Relaxed structures: HfS2

In HfS2, a fraction x of the Hf atoms was replaced by Zr. Every composition used one cell of 12 atoms with 4 of these sites, and the atoms and the lattice relaxed.

HfS2 (R-3m), relaxed in HSE06+D3 (VASP):
{"group": "R-3m", "cell": {"a": 3.618, "c": 18.426}, "sites": [["Hf", "3a", 0, 0, 0], ["S", "6c", 0, 0, 0.2556]]}

HfS2 (R-3m), relaxed in rev-vdW-DF2 (VASP):
{"group": "R-3m", "cell": {"a": 3.617, "c": 17.901}, "sites": [["Hf", "3a", 0, 0, 0], ["S", "6c", 0, 0, 0.2523]]}

HfS2 (R-3m), relaxed in r2SCAN+D3(BJ) (VASP):
{"group": "R-3m", "cell": {"a": 3.623, "c": 17.95}, "sites": [["Hf", "3a", 0, 0, 0], ["S", "6c", 0, 0, 0.2536]]}

HfZrS4 (P2/m), relaxed in HSE06+D3 (VASP):
{"group": "P2/m", "cell": {"a": 6.306, "b": 3.64, "c": 6.482, "beta": 108.79}, "sites": [["Hf", "1e", 0.5, 0.5, 0], ["S", "2m", 0.2588, 0, 0.7667], ["S", "2n", 0.2469, 0.5, 0.2341], ["Zr", "1a", 0, 0, 0]]}

HfZrS4 (P2/m), relaxed in rev-vdW-DF2 (VASP):
{"group": "P2/m", "cell": {"a": 6.302, "b": 3.638, "c": 6.32, "beta": 109.4}, "sites": [["Hf", "1e", 0.5, 0.5, 0], ["S", "2m", 0.255, 0, 0.7566], ["S", "2n", 0.2509, 0.5, 0.2443], ["Zr", "1a", 0, 0, 0]]}

HfZrS4 (P2/m), relaxed in r2SCAN+D3(BJ) (VASP):
{"group": "P2/m", "cell": {"a": 6.32, "b": 3.648, "c": 6.33, "beta": 109.37}, "sites": [["Hf", "1e", 0.5, 0.5, 0], ["S", "2m", 0.2569, 0, 0.7603], ["S", "2n", 0.2499, 0.5, 0.2408], ["Zr", "1a", 0, 0, 0]]}

HfZr3S8 (R-3m), relaxed in HSE06+D3 (VASP):
{"group": "R-3m", "cell": {"a": 7.304, "c": 18.4}, "sites": [["Hf", "3b", 0, 0, 0.5], ["S", "6c", 0, 0, 0.2449], ["S", "18h", 0.0028, 0.5014, 0.2446], ["Zr", "9d", 0, 0.5, 0.5]]}

HfZr3S8 (R-3m), relaxed in rev-vdW-DF2 (VASP):
{"group": "R-3m", "cell": {"a": 7.298, "c": 17.875}, "sites": [["Hf", "3b", 0, 0, 0.5], ["S", "6c", 0, 0, 0.2483], ["S", "18h", 0.0028, 0.5014, 0.248], ["Zr", "9d", 0, 0.5, 0.5]]}

HfZr3S8 (R-3m), relaxed in r2SCAN+D3(BJ) (VASP):
{"group": "R-3m", "cell": {"a": 7.322, "c": 17.9}, "sites": [["Hf", "3b", 0, 0, 0.5], ["S", "6c", 0, 0, 0.2472], ["S", "18h", 0.0033, 0.5016, 0.2468], ["Zr", "9d", 0, 0.5, 0.5]]}

ZrS2 (R-3m), relaxed in HSE06+D3 (VASP):
{"group": "R-3m", "cell": {"a": 3.664, "c": 18.388}, "sites": [["S", "6c", 0, 0, 0.2552], ["Zr", "3a", 0, 0, 0]]}
